Relaxed structures: Na2LiSbSe4

In Na2LiSbSe4, every Se atom was replaced by S or Te. Each began in the structure of Na2LiSbSe4, and the atoms and the lattice relaxed within its symmetry.

Na2LiSbSe4 (I-4), unstable to distortion according to a learned potential, relaxed in PBEsol (GPAW) (doubtful):
{"group": "I-4", "cell": {"a": 7.301, "c": 7.985}, "sites": [["Li", "2b", 0, 0, 0.5], ["Na", "2a", 0, 0, 0], ["Na", "2d", 0, 0.5, 0.75], ["Sb", "2c", 0, 0.5, 0.25], ["Se", "8g", 0.1823, 0.717, 0.4244]]}

Na2LiSbSe4 (I-4), unstable to distortion according to a learned potential, relaxed in LDA (VASP):
{"group": "I-4", "cell": {"a": 7.168, "c": 7.876}, "sites": [["Li", "2b", 0, 0, 0.5], ["Na", "2a", 0, 0, 0], ["Na", "2d", 0, 0.5, 0.75], ["Sb", "2c", 0, 0.5, 0.25], ["Se", "8g", 0.1862, 0.7217, 0.425]]}

Na2LiSbS4 (I-4), relaxed in LDA (VASP):
{"group": "I-4", "cell": {"a": 6.755, "c": 7.804}, "sites": [["Li", "2b", 0, 0, 0.5], ["Na", "2a", 0, 0, 0], ["Na", "2d", 0, 0.5, 0.75], ["S", "8g", 0.1874, 0.7229, 0.4141], ["Sb", "2c", 0, 0.5, 0.25]]}

Na2LiSbS4 (I-4), relaxed in r2SCAN (VASP) (doubtful: it relaxed to a cell whose proportions differ from the given one's by over 8%):
{"group": "I-4", "cell": {"a": 6.69, "c": 8.685}, "sites": [["Li", "2b", 0, 0, 0.5], ["Na", "2a", 0, 0, 0], ["Na", "2d", 0, 0.5, 0.75], ["S", "8g", 0.1905, 0.7258, 0.3957], ["Sb", "2c", 0, 0.5, 0.25]]}

Na2LiSbTe4 (I-4), unstable to distortion according to a learned potential, relaxed in LDA (VASP):
{"group": "I-4", "cell": {"a": 7.819, "c": 8.201}, "sites": [["Li", "2b", 0, 0, 0.5], ["Na", "2a", 0, 0, 0], ["Na", "2d", 0, 0.5, 0.75], ["Sb", "2c", 0, 0.5, 0.25], ["Te", "8g", 0.1867, 0.7228, 0.434]]}

Na2LiSbTe4 (I-4), unstable to distortion according to a learned potential, relaxed in r2SCAN (VASP) (doubtful: it relaxed to a cell whose proportions differ from the given one's by over 8%):
{"group": "I-4", "cell": {"a": 7.725, "c": 9.364}, "sites": [["Li", "2b", 0, 0, 0.5], ["Na", "2a", 0, 0, 0], ["Na", "2d", 0, 0.5, 0.75], ["Sb", "2c", 0, 0.5, 0.25], ["Te", "8g", 0.1918, 0.7273, 0.4088]]}

Na2LiSbS4 (I-4), held on the lattice of Na2LiSbSe4, relaxed in PBEsol (GPAW) (doubtful):
{"group": "I-4", "cell": {"a": 7.303, "c": 7.981}, "sites": [["Li", "2b", 0, 0, 0.5], ["Na", "2a", 0, 0, 0], ["Na", "2d", 0, 0.5, 0.75], ["S", "8g", 0.1688, 0.7032, 0.421], ["Sb", "2c", 0, 0.5, 0.25]]}

Na2LiSbS4 (I-4), held on the lattice of Na2LiSbSe4, relaxed in LDA (VASP):
{"group": "I-4", "cell": {"a": 7.165, "c": 7.884}, "sites": [["Li", "2b", 0, 0, 0.5], ["Na", "2a", 0, 0, 0], ["Na", "2d", 0, 0.5, 0.75], ["S", "8g", 0.1726, 0.7072, 0.4224], ["Sb", "2c", 0, 0.5, 0.25]]}

Na2LiSbS4 (I-4), held on the lattice of Na2LiSbSe4, relaxed in r2SCAN (VASP) (doubtful: it relaxed to a cell whose proportions differ from the given one's by over 8%):
{"group": "I-4", "cell": {"a": 7.141, "c": 8.672}, "sites": [["Li", "2b", 0, 0, 0.5], ["Na", "2a", 0, 0, 0], ["Na", "2d", 0, 0.5, 0.75], ["S", "8g", 0.1758, 0.7098, 0.4035], ["Sb", "2c", 0, 0.5, 0.25]]}
